Computed properties of Sc2RuPt (P4/mmm)

This crystal was built from Sc2RuNi (P4/mmm) by replacing Ni by Pt.

How was it computed?
Our DFT code relaxed the cell in PBEsol, with our DFT code's soft PAW datasets, plane waves to 420 eV, Gaussian smearing of 0.1 eV. A copy was also relaxed with the hybrid HSE06 (our DFT code), the machine-learned potential PET-OMat-S and r2SCAN (our DFT code).

Computing times, on virtual CPUs of a shared AMD EPYC server
Method | k-points | One run
PBEsol (our DFT code) | 12×12×6 | 24 s on 1 CPU
r2SCAN (our DFT code) | 12×12×6 | 18 s on 1 CPU
HSE06 (our DFT code) | 10×10×5 | 48 s on 4 CPUs
RPA@PBEsol (VASP) | n/a | not given
PET-OMat-S | n/a | under 1 s on 1 CPU
PBEsol+DMFT (w2dynamics) | 18×18×10 | not given
One run is the wall time to compute the 4-atom cell from scratch, at fixed geometry with those k-points, plus any analysis of its bands, orbitals and charges, which differs between methods. The RPA's time for a cell covers about twenty starts of its program, on the primitive cell and several k-meshes, which count as one run. DMFT's k-points and times are for primitive cells, which can have fewer atoms, and one run covers its bands and all the iterations of its loop.

The Fermi velocity is from interpolated bands, which at times puts it 10 to 20% too low. HSE06 tends to make a metal's bands too wide and its moments too large, so a GGA is often nearer to measurement. The density of states is a broadened average over interpolated bands, and can be 20% or more from the value at the Fermi level itself.

What does the calculation predict?
Property | PBEsol | HSE06 | PET-OMat-S | r2SCAN
Formation energy (eV/atom) | −0.956 | −1.180 | −0.936 | −1.065
Volume per atom (Å³) | 16.47 | 16.82 | 17.17 | 16.87
Bulk modulus (GPa) | 159 | 157 | 138 | 155
Density of states at E_F (states/eV per atom) | 0.26 | 0.19 | n/a | 0.23
Shear modulus (GPa) | 70 | 81 | 59 | 71
Debye temperature from elasticity (K) | 352 | 378 | 325 | 354
Highest phonon at Γ (cm⁻¹) | 335 | 351 | 312 | 334
Mean Fermi velocity (10⁵ m/s) | 5.0 | 6.8 | n/a | 5.5

It has no band gap in PBEsol. It has none in HSE06 either. Dynamical mean-field theory (PBEsol+DMFT in w2dynamics; U = 4.7 eV and J = 0.62 eV on Ru d) describes the paramagnet at 600 K. Such results depend on U and J. The paramagnet is a Fermi liquid. It has a mass enhancement of 1.0 and no large unscreened d moment.

What is known of its stability?
At 0 K, PBEsol finds no imaginary vibration at the zone centre. The RPA's numerical error is about 5 meV per atom in a crystal with a clear gap and 15 in one without (40 in a magnetic metal), or at times three times that, so it doesn't resolve smaller differences. In RPA@PBEsol (VASP), at the PBEsol geometry and so with some strain energy, this crystal's formation energy from the elements is −0.983 eV/atom.

Where are the atoms?
The crystal is tetragonal, P4/mmm (No. 123), with a = 3.234 Å, c = 6.299 Å. Its sites are Sc 2g (0, 0, 0.259); Pt 1c (1/2, 1/2, 0); Ru 1d (1/2, 1/2, 1/2).